Computed properties of Cu2ZnPbTe4 (I-4)

Cu2ZnPbTe4 was derived from Cu2ZnSnS4 (I-4) by replacing S by Te, then replacing Sn by Pb.

Method
We optimised the atoms and lattice with plane-wave r2SCAN in our DFT code, keeping the symmetry. For comparison we relaxed it with PBEsol (VASP), the machine-learned potential MACE-MPA-0 and LDA (our DFT code).

Computing times, on virtual CPUs of a shared Intel Xeon (Granite Rapids) server
Method | k-points | One run
r2SCAN (our DFT code) | 9×9×9 | 2.2 min on 8 CPUs
r2SCAN (VASP) | 9×9×9 | not given
PBEsol (VASP) | 9×9×9 | not given
LDA (our DFT code) | 9×9×9 | 2.5 min on 2 CPUs
r2SCAN+rVV10 (our DFT code) | 9×9×9 | 1.7 min on 6 CPUs
HSE06 (our DFT code) | 5×5×5 | 2.7 min on 8 CPUs
MACE-MPA-0 | n/a | under 1 s on 1 CPU
One run is the wall time to compute the 8-atom cell from scratch, at fixed geometry with those k-points, plus any analysis of its bands, orbitals and charges, which differs between methods.

The density of states is a broadened average over interpolated bands, and can be 20% or more from the value at the Fermi level itself.

Properties
Method | Formation energy (eV/atom) | Volume per atom (Å³) | Bulk modulus (GPa) | Density of states at E_F (states/eV per atom)
r2SCAN | −0.243 | 29.49 | n/a | 0.30
PBEsol | −0.129 | 28.75 | n/a | 0.35
MACE-MPA-0 | −0.200 | 30.55 | 39 | n/a
LDA | −0.116 | 27.75 | n/a | 0.34

It has no band gap in r2SCAN.

Stability
At 0 K, MACE-MPA-0 finds no imaginary vibration in a supercell of 64 atoms.

Structure
The crystal is tetragonal (I-4). Its primitive cell in extended XYZ format, in Å:
8
Lattice="-3.0862 -3.0862 -6.1922 3.0862 3.0862 -6.1922 3.0862 -3.0862 6.1922" pbc="T T T"
Te -1.669 -1.741 -4.528
Te 4.755 -1.345 1.665
Te 1.741 -1.669 -7.857
Te 1.345 -1.418 -1.665
Cu 0 0 0
Cu 0 -3.086 -3.096
Zn 3.086 0 -3.096
Pb 0 0 -6.192